Relaxed structures: Mg4ZnO5

Hydrostatic pressure was applied to Mg4ZnO5. The atoms and the lattice relaxed at each pressure.

Mg4ZnO5 (I4/mmm), at 3 GPa, relaxed in r2SCAN (VASP):
{"group": "I4/mmm", "cell": {"a": 2.963, "c": 20.946}, "sites": [["Mg", "4e", 0, 0, 0.2005], ["Mg", "4e", 0, 0, 0.3999], ["O", "2b", 0, 0, 0.5], ["O", "4e", 0, 0, 0.1015], ["O", "4e", 0, 0, 0.2998], ["Zn", "2a", 0, 0, 0]]}

Mg4ZnO5 (I4/mmm), at 3 GPa, relaxed in PBEsol (VASP):
{"group": "I4/mmm", "cell": {"a": 2.971, "c": 20.984}, "sites": [["Mg", "4e", 0, 0, 0.2004], ["Mg", "4e", 0, 0, 0.4002], ["O", "2b", 0, 0, 0.5], ["O", "4e", 0, 0, 0.1012], ["O", "4e", 0, 0, 0.2999], ["Zn", "2a", 0, 0, 0]]}

Mg4ZnO5 (I4/mmm), at 6 GPa, relaxed in r2SCAN (VASP):
{"group": "I4/mmm", "cell": {"a": 2.948, "c": 20.839}, "sites": [["Mg", "4e", 0, 0, 0.2005], ["Mg", "4e", 0, 0, 0.3998], ["O", "2b", 0, 0, 0.5], ["O", "4e", 0, 0, 0.1015], ["O", "4e", 0, 0, 0.2998], ["Zn", "2a", 0, 0, 0]]}

Mg4ZnO5 (I4/mmm), at 6 GPa, relaxed in PBEsol (VASP):
{"group": "I4/mmm", "cell": {"a": 2.955, "c": 20.87}, "sites": [["Mg", "4e", 0, 0, 0.2004], ["Mg", "4e", 0, 0, 0.4001], ["O", "2b", 0, 0, 0.5], ["O", "4e", 0, 0, 0.1013], ["O", "4e", 0, 0, 0.2999], ["Zn", "2a", 0, 0, 0]]}

Mg4ZnO5 (I4/mmm), at 9 GPa, relaxed in r2SCAN (VASP):
{"group": "I4/mmm", "cell": {"a": 2.934, "c": 20.74}, "sites": [["Mg", "4e", 0, 0, 0.2005], ["Mg", "4e", 0, 0, 0.3998], ["O", "2b", 0, 0, 0.5], ["O", "4e", 0, 0, 0.1015], ["O", "4e", 0, 0, 0.2998], ["Zn", "2a", 0, 0, 0]]}

Mg4ZnO5 (I4/mmm), at 9 GPa, relaxed in PBEsol (VASP):
{"group": "I4/mmm", "cell": {"a": 2.94, "c": 20.766}, "sites": [["Mg", "4e", 0, 0, 0.2005], ["Mg", "4e", 0, 0, 0.4001], ["O", "2b", 0, 0, 0.5], ["O", "4e", 0, 0, 0.1013], ["O", "4e", 0, 0, 0.2999], ["Zn", "2a", 0, 0, 0]]}

Mg4ZnO5 (I4/mmm), at 12 GPa, relaxed in r2SCAN (VASP):
{"group": "I4/mmm", "cell": {"a": 2.92, "c": 20.639}, "sites": [["Mg", "4e", 0, 0, 0.2005], ["Mg", "4e", 0, 0, 0.3998], ["O", "2b", 0, 0, 0.5], ["O", "4e", 0, 0, 0.1016], ["O", "4e", 0, 0, 0.2998], ["Zn", "2a", 0, 0, 0]]}

Mg4ZnO5 (I4/mmm), at 12 GPa, relaxed in PBEsol (VASP):
{"group": "I4/mmm", "cell": {"a": 2.926, "c": 20.669}, "sites": [["Mg", "4e", 0, 0, 0.2005], ["Mg", "4e", 0, 0, 0.4], ["O", "2b", 0, 0, 0.5], ["O", "4e", 0, 0, 0.1014], ["O", "4e", 0, 0, 0.2999], ["Zn", "2a", 0, 0, 0]]}
